Relaxed structures: Ba4Zn3Ge

One point defect at a time was put into Ba4Zn3Ge: Zn vacancy (site 1 of 3); Zn-on-Ge antisite. The perfect cell has 32 atoms. Its lattice was held, and the atoms relaxed.

A neutral Zn vacancy (site 1 of 3) in Ba4Zn3Ge (Pmm2), 32-atom cell, relaxed in r2SCAN:
{"group": "Fmm2", "cell": {"a": 10.45, "b": 18.367, "c": 22.858}, "sites": [["Ba", "4a", 0, 0, 0], ["Ba", "4a", 0, 0, 0.4956], ["Ba", "8b", 0.25, 0.25, 0.247], ["Ba", "8c", 0, 0.1213, 0.1455], ["Ba", "8c", 0, 0.1258, 0.6403], ["Ba", "8c", 0, 0.2492, 0.999], ["Ba", "8d", 0.2273, 0, 0.7539], ["Ba", "16e", 0.2482, 0.1265, 0.8952], ["Ge", "16e", 0.2485, 0.1242, 0.0418], ["Zn", "4a", 0, 0, 0.3416], ["Zn", "8b", 0.25, 0.25, 0.0931], ["Zn", "8c", 0, 0.1244, 0.3], ["Zn", "8c", 0, 0.1332, 0.7957], ["Zn", "8c", 0, 0.2474, 0.3474], ["Zn", "8d", 0.2495, 0, 0.5973]]}

A neutral Zn vacancy (site 1 of 3) in Ba4Zn3Ge (Pmm2), 32-atom cell, relaxed in PBEsol:
{"group": "Fmm2", "cell": {"a": 10.321, "b": 18.008, "c": 22.223}, "sites": [["Ba", "4a", 0, 0, 0.496], ["Ba", "4a", 0, 0, 0.9953], ["Ba", "8b", 0.25, 0.25, 0.2471], ["Ba", "8c", 0, 0.1229, 0.1452], ["Ba", "8c", 0, 0.1256, 0.6431], ["Ba", "8c", 0, 0.2491, 0.9981], ["Ba", "8d", 0.2377, 0, 0.7503], ["Ba", "16e", 0.2487, 0.1262, 0.3955], ["Ge", "16e", 0.2491, 0.1243, 0.0434], ["Zn", "4a", 0, 0, 0.3427], ["Zn", "8b", 0.25, 0.25, 0.0946], ["Zn", "8c", 0, 0.121, 0.7983], ["Zn", "8c", 0, 0.1267, 0.298], ["Zn", "8c", 0, 0.2472, 0.8464], ["Zn", "8d", 0.2488, 0, 0.096]]}

A neutral Zn-on-Ge antisite in Ba4Zn3Ge (Pmm2), 32-atom cell, relaxed in r2SCAN:
{"group": "Fmm2", "cell": {"a": 10.45, "b": 18.367, "c": 22.858}, "sites": [["Ba", "4a", 0, 0, 0.2686], ["Ba", "4a", 0, 0, 0.7735], ["Ba", "8b", 0.25, 0.25, 0.0174], ["Ba", "8c", 0, 0.1247, 0.1212], ["Ba", "8c", 0, 0.1254, 0.6243], ["Ba", "8c", 0, 0.2486, 0.7701], ["Ba", "8d", 0.2433, 0, 0.5201], ["Ba", "16e", 0.2441, 0.1265, 0.3725], ["Ge", "4a", 0, 0, 0.4169], ["Ge", "8c", 0, 0.2497, 0.9189], ["Zn", "4a", 0, 0, 0.9272], ["Zn", "8b", 0.25, 0.25, 0.1743], ["Zn", "8c", 0, 0.1243, 0.4706], ["Zn", "8c", 0, 0.126, 0.9673], ["Zn", "8d", 0.2462, 0, 0.6754], ["Zn", "16e", 0.2486, 0.1252, 0.2184]]}

A neutral Zn-on-Ge antisite in Ba4Zn3Ge (Pmm2), 32-atom cell, relaxed in PBEsol:
{"group": "Fmm2", "cell": {"a": 10.321, "b": 18.008, "c": 22.223}, "sites": [["Ba", "4a", 0, 0, 0.023], ["Ba", "4a", 0, 0, 0.5198], ["Ba", "8b", 0.25, 0.25, 0.2688], ["Ba", "8c", 0, 0.1246, 0.8725], ["Ba", "8c", 0, 0.1256, 0.3708], ["Ba", "8c", 0, 0.2494, 0.0208], ["Ba", "8d", 0.2495, 0, 0.7703], ["Ba", "16e", 0.2472, 0.1263, 0.622], ["Ge", "4a", 0, 0, 0.6692], ["Ge", "8c", 0, 0.2494, 0.6702], ["Zn", "4a", 0, 0, 0.175], ["Zn", "8b", 0.25, 0.25, 0.4226], ["Zn", "8c", 0, 0.1242, 0.7199], ["Zn", "8c", 0, 0.1258, 0.2189], ["Zn", "8d", 0.2472, 0, 0.9232], ["Zn", "16e", 0.2495, 0.1251, 0.4694]]}
